Relaxed structures: CrTe2

One point defect at a time was put into CrTe2: Cr vacancy; Te vacancy; H interstitial. The perfect cell has 27 atoms. Its lattice was held, and the atoms relaxed.

A neutral Cr vacancy in CrTe2 (P-3m1), 27-atom cell, spin-polarized, relaxed in rev-vdW-DF2 (VASP):
{"group": "R-3m", "cell": {"a": 11.366, "c": 18.238}, "sites": [["Cr", "6c", 0, 0, 0.1644], ["Cr", "18g", 0, 0.333, 0.5], ["Te", "18h", 0.1079, 0.554, 0.5873], ["Te", "18h", 0.1098, 0.2196, 0.251], ["Te", "18h", 0.111, 0.222, 0.581]]}

A neutral Te vacancy in CrTe2 (P-3m1), 27-atom cell, spin-polarized, relaxed in rev-vdW-DF2 (VASP):
{"group": "R3m", "cell": {"a": 11.366, "c": 18.238}, "sites": [["Cr", "9b", 0.2143, 0.4285, 0.6065], ["Cr", "9b", 0.2189, 0.4378, 0.278], ["Cr", "9b", 0.2195, 0.439, 0.9459], ["Te", "3a", 0, 0, 0.3609], ["Te", "3a", 0, 0, 0.6929], ["Te", "9b", 0.1072, 0.2143, 0.5243], ["Te", "9b", 0.1083, 0.2166, 0.1927], ["Te", "9b", 0.1088, 0.2175, 0.8617], ["Te", "18c", 0.0031, 0.3348, 0.6982]]}

A neutral H interstitial in CrTe2 (P-3m1), 27-atom cell, spin-polarized, relaxed in rev-vdW-DF2 (VASP):
28
Lattice="-5.6832 3.2812 -6.0792 -5.6832 -3.2812 6.0792 0 6.5624 6.0792" pbc="T T T"
Cr -5.613 3.222 -2.952
Te -5.667 7.645 -1.472
Te -9.428 1.078 -1.439
Te -5.65 1.075 -1.384
Te -1.881 1.074 -1.426
Te -7.541 4.345 -1.442
Te -3.753 4.382 -1.435
Te -3.779 2.167 1.527
H -10.142 3.656 1.544
Te -5.642 5.453 1.522
Te -7.534 2.166 1.555
Cr -7.557 -0.034 3.094
Cr -3.776 -0.008 3.092
Cr -9.439 3.262 3.094
Cr -5.634 3.28 3.094
Cr -1.914 3.265 3.102
Cr -7.494 6.536 3.127
Cr -3.785 6.558 3.099
Te -5.668 1.085 4.643
Te -7.563 4.341 4.64
Te -3.766 4.376 4.661
Te -5.762 -1.19 7.597
Te -7.561 2.18 7.634
Te -3.74 2.298 7.596
Te -9.436 5.44 7.601
Te -5.663 5.47 7.611
Te -1.859 5.45 7.643
Cr -5.671 3.301 9.18
